Tetragonal Ge5SSeTe3 from first principles

Ge5SSeTe3 was modelled from Pb5SSeTe3 (I4mm; itself made from PbTe by substitution) by replacing Pb by Ge.

Method
PBE: plane-wave DFT (VASP), gave the structure
HSE06: hybrid DFT (VASP), at the PBE geometry
PET-OMAD-S: machine-learned potential, relaxed for itself

Computing times, on virtual CPUs of a shared server
Method | k-points | One run
PBE (VASP) | 6×6×6 | 4 min on 2 CPUs
LAK (VASP) | 6×6×6 | 18 min on 4 CPUs
HSE06 (VASP) | 4×4×4 | 13 min on 12 CPUs
PET-OMAD-S | n/a | under 1 s on 1 CPU
One run is the wall time to compute the 10-atom cell from scratch, at fixed geometry with those k-points, plus any analysis of its bands, orbitals and charges, which differs between methods.

A machine-learned potential finds that this structure, once disturbed, distorts and gains at least 29 meV per atom. The HSE06 k-mesh misses a band edge, which was reached by a step of 0.24 eV along the PBE bands. Spin-orbit coupling is left out of the properties listed below, though the crystal holds Te. The formation energy's elemental references include the S8 molecule. In PBE, the conduction edge lies off the points of symmetry and was only roughly located, which at times puts the electron mass 10% or more off.

Structure
The crystal is tetragonal (I4mm). Its primitive cell in POSCAR format:
Ge5SSeTe3
1.0
0 2.9381 -2.9381
0 2.9381 2.9381
14.902 0 -2.9381
S Se Te Ge
1 1 3 5
Direct
0.0035 0.9965 0.9931
0.4082 0.5918 0.1836
0.8082 0.1918 0.3836
0.2044 0.7956 0.5912
0.6014 0.3986 0.7973
0.9021 0.0979 0.1959
0.2976 0.7024 0.4047
0.6948 0.3052 0.6104
0.0856 0.9144 0.8289
0.4943 0.5057 0.0113

Properties
Property | Method and value
Band gap (eV) | PBE gives 0.30, HSE06 gives 0.59
Formation energy (eV/atom) | PBE gives −0.100, PET-OMAD-S gives −0.127
Volume per atom (Å³) | PBE gives 25.73, PET-OMAD-S gives 23.93
Harmonic-mean electron mass (m_e) | PBE gives 0.447

In PBE the gap is indirect; the valence edge is mainly Te p and Ge s; the conduction edge is mainly Ge p.

Stability
At 0 K, PET-OMAD-S finds it unstable, with imaginary vibration at the zone centre (down to 121i cm⁻¹).